Relaxed structures: HfSn4S9Se

Sheets with different numbers of layers were taken from layered HfSn4S9Se, stacked as in the bulk. Each sheet stands free in vacuum, and its atoms and in-plane lattice relaxed.

HfSn4S9Se (Cm), relaxed in rVV10:
{"group": "Cm", "cell": {"a": 22.704, "b": 3.74, "c": 8.811, "beta": 106.73}, "sites": [["Hf", "2a", 0.2063, 0, 0.6192], ["S", "2a", 0.0142, 0, 0.7157], ["S", "2a", 0.0845, 0.5, 0.0823], ["S", "2a", 0.1833, 0, 0.8865], ["S", "2a", 0.2164, 0, 0.3262], ["S", "2a", 0.2851, 0.5, 0.6906], ["S", "2a", 0.315, 0.5, 0.1114], ["S", "2a", 0.3831, 0, 0.4819], ["S", "2a", 0.4163, 0, 0.915], ["S", "2a", 0.483, 0.5, 0.2843], ["Se", "2a", 0.1157, 0.5, 0.5015], ["Sn", "2a", 0.0004, 0, 0.0015], ["Sn", "2a", 0.0984, 0.5, 0.7939], ["Sn", "2a", 0.2991, 0.5, 0.3938], ["Sn", "2a", 0.3993, 0, 0.1963]]}

HfSn4S9Se (Cm), relaxed in r2SCAN+D3(BJ)-ATM:
{"group": "Cm", "cell": {"a": 22.548, "b": 3.669, "c": 8.812, "beta": 104.31}, "sites": [["Hf", "2a", 0.2045, 0, 0.6126], ["S", "2a", 0.0174, 0, 0.7242], ["S", "2a", 0.0818, 0.5, 0.0781], ["S", "2a", 0.1813, 0, 0.8814], ["S", "2a", 0.2191, 0, 0.3278], ["S", "2a", 0.2833, 0.5, 0.6818], ["S", "2a", 0.3176, 0.5, 0.1185], ["S", "2a", 0.3813, 0, 0.4752], ["S", "2a", 0.4182, 0, 0.9214], ["S", "2a", 0.4809, 0.5, 0.2775], ["Se", "2a", 0.1164, 0.5, 0.5093], ["Sn", "2a", 0.0001, 0, 0.0015], ["Sn", "2a", 0.0993, 0.5, 0.7988], ["Sn", "2a", 0.2997, 0.5, 0.3955], ["Sn", "2a", 0.3993, 0, 0.1965]]}

A sheet of HfSn4S9Se (Cm), 1 layer, relaxed in r2SCAN+D3(BJ):
15
Lattice="16.0177 -0.003 0 -0.4193 3.6441 0 0 0 16.1111" pbc="T T F"
Se 10.497 1.208 6.48
S 4.187 0.482 6.608
S 0.845 1.943 6.629
S 7.167 2.671 6.644
S 13.526 3.403 6.615
Sn 6.298 0.725 8.043
Sn 12.656 1.456 8.048
Sn 0.008 0.001 8.1
Sn 2.941 2.185 8.077
Hf 9.272 2.913 8.166
S 8.442 0.971 9.547
S 14.754 1.698 9.542
S 5.066 2.429 9.523
S 11.411 3.159 9.532
S 2.118 0.244 9.553

A sheet of HfSn4S9Se (Cm), 1 layer, relaxed in rVV10:
15
Lattice="16.2936 -0.0027 0 -0.4265 3.7063 0 0 0 16.1111" pbc="T T F"
S 4.275 0.492 6.545
Se 10.617 1.222 6.525
S 13.742 3.459 6.546
S 0.861 1.977 6.55
S 7.357 2.724 6.671
Sn 0 0 8.049
Sn 6.405 0.737 8.029
Sn 12.858 1.48 8.012
Sn 2.989 2.222 8.037
Hf 9.448 2.965 8.314
S 2.148 0.247 9.538
S 15.006 1.727 9.524
S 5.141 2.469 9.536
S 8.587 0.988 9.647
S 11.636 3.217 9.585

A sheet of HfSn4S9Se (Cm), 1 layer, relaxed in r2SCAN+D3(BJ)-ATM:
15
Lattice="16.0217 -0.0029 0 -0.4194 3.6449 0 0 0 16.1111" pbc="T T F"
Se 10.499 1.208 6.484
S 4.189 0.482 6.608
S 0.845 1.944 6.627
S 7.17 2.672 6.647
S 13.528 3.403 6.615
Sn 6.3 0.725 8.044
Sn 12.659 1.457 8.048
Sn 0.008 0.001 8.097
Sn 2.942 2.185 8.075
Hf 9.275 2.914 8.17
S 2.118 0.244 9.55
S 8.442 0.971 9.549
S 14.759 1.698 9.539
S 5.066 2.43 9.522
S 11.416 3.16 9.533

A sheet of HfSn4S9Se (Cm), 2 layers, relaxed in r2SCAN+D3(BJ):
30
Lattice="16.0183 -0.0027 0 -0.4193 3.6437 0 0 0 22.0054" pbc="T T F"
Se 10.497 1.208 6.428
S 4.195 0.483 6.543
S 0.84 1.943 6.568
S 7.172 2.671 6.594
S 13.527 3.403 6.562
Sn 0.01 0.001 8.042
Sn 6.302 0.725 7.991
Sn 12.654 1.456 7.993
Sn 2.945 2.185 8.006
Hf 9.276 2.913 8.118
S 2.127 0.245 9.482
S 8.444 0.972 9.495
S 14.754 1.698 9.486
S 5.066 2.429 9.465
S 11.414 3.159 9.479
S 10.569 1.216 12.533
Se 0.833 1.942 12.482
S 7.209 2.676 12.548
S 4.28 0.492 12.563
S 13.558 3.406 12.615
Sn 6.377 0.734 14.02
Sn 12.669 1.458 13.992
Sn 3.007 2.192 14.012
Sn 9.31 2.917 13.992
Hf 0.04 0.005 14.173
S 2.197 0.253 15.509
S 8.488 0.977 15.467
S 14.791 1.702 15.539
S 5.12 2.435 15.475
S 11.42 3.16 15.458

A sheet of HfSn4S9Se (Cm), 2 layers, relaxed in rVV10:
30
Lattice="16.3226 -0.0021 0 -0.4271 3.7117 0 0 0 22.0054" pbc="T T F"
Se 10.667 1.227 6.456
S 4.269 0.491 6.556
S 0.851 1.978 6.595
S 7.345 2.726 6.626
S 13.789 3.467 6.569
Sn 6.421 0.739 8.014
Sn 12.88 1.482 8.013
Sn 0.002 0 8.1
Sn 2.998 2.225 8.058
Hf 9.464 2.97 8.211
S 5.175 2.476 9.534
S 2.168 0.25 9.567
S 8.628 0.993 9.57
S 15.013 1.728 9.564
S 11.625 3.218 9.553
S 4.358 0.502 12.447
S 10.778 1.24 12.439
Se 0.797 1.972 12.445
S 7.349 2.726 12.451
S 13.868 3.476 12.577
Sn 6.492 0.747 13.948
Sn 12.908 1.485 13.927
Sn 3.049 2.231 13.918
Sn 9.485 2.972 13.93
Hf 0.053 0.006 14.23
S 8.645 0.995 15.431
S 5.203 2.479 15.423
S 11.638 3.22 15.43
S 2.252 0.259 15.487
S 15.087 1.736 15.56

A sheet of HfSn4S9Se (Cm), 2 layers, relaxed in r2SCAN+D3(BJ)-ATM:
30
Lattice="16.0282 -0.0027 0 -0.4196 3.646 0 0 0 22.0054" pbc="T T F"
Se 10.504 1.209 6.414
S 4.201 0.483 6.523
S 0.844 1.944 6.545
S 13.536 3.405 6.541
S 7.181 2.673 6.578
Sn 0.012 0.001 8.018
Sn 6.307 0.726 7.971
Sn 12.664 1.457 7.973
Sn 2.949 2.186 7.984
Hf 9.284 2.915 8.106
S 5.069 2.43 9.445
S 2.13 0.245 9.459
S 8.45 0.972 9.48
S 14.767 1.699 9.463
S 11.426 3.162 9.461
Se 0.835 1.943 12.495
S 4.282 0.493 12.584
S 10.572 1.217 12.556
S 7.212 2.677 12.572
S 13.562 3.408 12.632
Sn 6.379 0.734 14.044
Sn 12.675 1.459 14.012
Sn 3.007 2.193 14.032
Sn 9.314 2.919 14.016
Hf 0.039 0.004 14.184
S 2.193 0.252 15.525
S 8.492 0.977 15.491
S 5.12 2.436 15.497
S 11.427 3.162 15.479
S 14.801 1.703 15.551
